Relaxed structures: TaV2

In TaV2, one V atom in 16 was replaced by Sc, Zn or Ga. All runs used one cell of 24 atoms, in which the atoms and the lattice relaxed.

Sc substituting for V in TaV2 (Fd-3m), 1 in 16, relaxed in r2SCAN:
{"group": "R-3m", "cell": {"a": 10.04, "c": 12.569}, "sites": [["Sc", "3a", 0, 0, 0], ["Ta", "6c", 0, 0, 0.3763], ["Ta", "18h", 0.0062, 0.5031, 0.3752], ["V", "9e", 0, 0.5, 0], ["V", "18g", 0, 0.2499, 0.5], ["V", "18h", 0.0845, 0.1691, 0.1743]]}

Sc substituting for V in TaV2 (Fd-3m), 1 in 16, relaxed in PBEsol:
{"group": "R-3m", "cell": {"a": 9.947, "c": 12.508}, "sites": [["Sc", "3a", 0, 0, 0], ["Ta", "6c", 0, 0, 0.3762], ["Ta", "18h", 0.0053, 0.5026, 0.3754], ["V", "9e", 0, 0.5, 0], ["V", "18g", 0, 0.2491, 0.5], ["V", "18h", 0.0847, 0.1694, 0.1739]]}

Sc substituting for V in TaV2 (Fd-3m), 1 in 16, relaxed in r2SCAN+SOC:
{"group": "R-3m", "cell": {"a": 10.039, "c": 12.547}, "sites": [["Sc", "3a", 0, 0, 0], ["Ta", "6c", 0, 0, 0.3763], ["Ta", "18h", 0.006, 0.503, 0.3752], ["V", "9e", 0, 0.5, 0], ["V", "18g", 0, 0.2497, 0.5], ["V", "18h", 0.0846, 0.1693, 0.1742]]}

Zn substituting for V in TaV2 (Fd-3m), 1 in 16, relaxed in r2SCAN:
{"group": "R-3m", "cell": {"a": 9.981, "c": 12.466}, "sites": [["Ta", "6c", 0, 0, 0.3757], ["Ta", "18h", 0.0029, 0.5014, 0.3743], ["V", "9e", 0, 0.5, 0], ["V", "18g", 0, 0.2518, 0.5], ["V", "18h", 0.0828, 0.1657, 0.1696], ["Zn", "3a", 0, 0, 0]]}

Zn substituting for V in TaV2 (Fd-3m), 1 in 16, relaxed in PBEsol:
{"group": "R-3m", "cell": {"a": 9.903, "c": 12.408}, "sites": [["Ta", "6c", 0, 0, 0.3757], ["Ta", "18h", 0.0029, 0.5014, 0.3742], ["V", "9e", 0, 0.5, 0], ["V", "18g", 0, 0.2515, 0.5], ["V", "18h", 0.0828, 0.1656, 0.1694], ["Zn", "3a", 0, 0, 0]]}

Zn substituting for V in TaV2 (Fd-3m), 1 in 16, relaxed in r2SCAN+SOC:
{"group": "R-3m", "cell": {"a": 9.978, "c": 12.463}, "sites": [["Ta", "6c", 0, 0, 0.3757], ["Ta", "18h", 0.0029, 0.5015, 0.3743], ["V", "9e", 0, 0.5, 0], ["V", "18g", 0, 0.2518, 0.5], ["V", "18h", 0.0829, 0.1657, 0.1694], ["Zn", "3a", 0, 0, 0]]}

Ga substituting for V in TaV2 (Fd-3m), 1 in 16, relaxed in r2SCAN:
{"group": "R-3m", "cell": {"a": 9.992, "c": 12.474}, "sites": [["Ga", "3a", 0, 0, 0], ["Ta", "6c", 0, 0, 0.375], ["Ta", "18h", 0.0038, 0.5019, 0.3745], ["V", "9e", 0, 0.5, 0], ["V", "18g", 0, 0.2511, 0.5], ["V", "18h", 0.0833, 0.1667, 0.1696]]}

Ga substituting for V in TaV2 (Fd-3m), 1 in 16, relaxed in PBEsol:
{"group": "R-3m", "cell": {"a": 9.916, "c": 12.411}, "sites": [["Ga", "3a", 0, 0, 0], ["Ta", "6c", 0, 0, 0.3751], ["Ta", "18h", 0.0037, 0.5018, 0.3744], ["V", "9e", 0, 0.5, 0], ["V", "18g", 0, 0.2508, 0.5], ["V", "18h", 0.0833, 0.1667, 0.1696]]}

Ga substituting for V in TaV2 (Fd-3m), 1 in 16, relaxed in r2SCAN+SOC:
{"group": "R-3m", "cell": {"a": 9.991, "c": 12.462}, "sites": [["Ga", "3a", 0, 0, 0], ["Ta", "6c", 0, 0, 0.375], ["Ta", "18h", 0.0038, 0.5019, 0.3746], ["V", "9e", 0, 0.5, 0], ["V", "18g", 0, 0.251, 0.5], ["V", "18h", 0.0834, 0.1667, 0.1695]]}
